Mo2B3 (Cmcm)

This crystal was modelled from Cr2B3 (Cmcm) by replacing Cr by Mo.

How was it computed?
PBEsol: plane-wave DFT (VASP), gave the structure
MACE-MPA-0: machine-learned potential, relaxed for itself

Computing times, on virtual CPUs of a shared Intel Xeon server
Method | k-points | One run
PBEsol (VASP) | 10×10×10 | not given
r2SCAN (VASP) | 10×10×10 | not given
MACE-MPA-0 | n/a | under 1 s on 1 CPU
PBEsol+DMFT (w2dynamics) | 12×12×12 | 29 min on 8 CPUs
One run is the wall time to compute the 10-atom cell from scratch, at fixed geometry with those k-points, plus any analysis of its bands, orbitals and charges, which differs between methods. DMFT's k-points and times are for primitive cells, which can have fewer atoms, and one run covers its bands and all the iterations of its loop.

The density of states is a broadened average over interpolated bands, and can be 20% or more from the value at the Fermi level itself.

Where are the atoms?
The crystal is orthorhombic (Cmcm). Its primitive cell in JSON:
{"lattice_angstrom": [[0.0, 0.0, -3.0586], [-3.1782, 0.0, 0.0], [-1.5891, 9.5186, 0.0]], "species": ["B", "B", "B", "B", "B", "B", "Mo", "Mo", "Mo", "Mo"], "fractional": [[0.75, 0.6166, 0.7667], [0.25, 0.3834, 0.2333], [0.75, 0.523, 0.954], [0.25, 0.477, 0.046], [0.75, 0.3304, 0.3393], [0.25, 0.6696, 0.6607], [0.75, 0.9296, 0.1407], [0.25, 0.0704, 0.8593], [0.75, 0.2006, 0.5989], [0.25, 0.7994, 0.4011]]}

What is known of its stability?
At 0 K, MACE-MPA-0 finds no imaginary vibration in a supercell of 40 atoms.

What does the calculation predict?
Property | PBEsol | MACE-MPA-0
Formation energy (eV/atom) | −0.447 | −0.402
Volume per atom (Å³) | 9.25 | 9.42
Bulk modulus (GPa) | n/a | 332
Density of states within 0.4 eV of E_F (states/eV per atom) | 0.42 | n/a

It has no band gap in PBEsol, and the states at the Fermi level are mainly Mo d. Dynamical mean-field theory (PBEsol+DMFT in w2dynamics; U = 3.2 eV and J = 0.53 eV on Mo d) describes the paramagnet at 600 K. Such results depend on U and J. The paramagnet is a Fermi liquid. It has a mass enhancement of 1.1 and no large unscreened d moment.